Crystal record: TaNbMo2P4 (P3m1)

The starting structure is that of MoP (P-6m2), with 1/4 of the Mo replaced by Ta and 1/4 of the Mo replaced by Nb in one ordered arrangement.

Method
GPAW relaxed the cell in PBE, with GPAW's PBE PAW data sets, plane waves to 500 eV, Gaussian smearing of 0.1 eV. A copy was also relaxed with the machine-learned potential SevenNet-l3i5 and AM05 (VASP).

Computing times, on virtual CPUs of a shared server
Method | k-points | One run
PBE (GPAW) | 13×13×3 | 2.6 min on 4 CPUs
AM05 (VASP) | 13×13×3 | not given
r2SCAN (Quantum ESPRESSO) | 13×13×3 | not given
SevenNet-l3i5 | n/a | under 1 s on 1 CPU
One run is the wall time to compute the 8-atom cell from scratch, at fixed geometry with those k-points, plus any analysis of its bands, orbitals and charges, which differs between methods.

The density of states is a broadened average over interpolated bands, and can be 20% or more from the value at the Fermi level itself. The formation energy's elemental references include orthorhombic P. The k-mesh alone can make changes of about 3% in the density of states, so its trend here is hardly resolved.

Structure
{"space_group": "P3m1 (No. 156)", "abc_angstrom": [3.284, 3.284, 13.068], "angles": [90, 90, 120], "sites": [["P", "1b", 0.3333, 0.6667, 0.8752], ["P", "1b", 0.3333, 0.6667, 0.6324], ["P", "1b", 0.3333, 0.6667, 0.3746], ["P", "1b", 0.3333, 0.6667, 0.1179], ["Nb", "1a", 0, 0, 0.2461], ["Mo", "1a", 0, 0, 0.9958], ["Mo", "1a", 0, 0, 0.7542], ["Ta", "1a", 0, 0, 0.5037]]}

Properties
Property | Method and value
Formation energy (eV/atom) | PBE gives −0.824, SevenNet-l3i5 gives −0.866, AM05 gives −0.896
Volume per atom (Å³) | PBE gives 15.25, SevenNet-l3i5 gives 15.38, AM05 gives 14.70
Bulk modulus (GPa) | SevenNet-l3i5 gives 209
Density of states at E_F (states/eV per atom) | PBE gives 0.46, AM05 gives 0.43

It has no band gap in PBE, and the states at the Fermi level are mainly Mo d and Nb d.

Stability
At 0 K, SevenNet-l3i5 finds it unstable, with imaginary vibration in a supercell of 32 atoms (down to 51i cm⁻¹).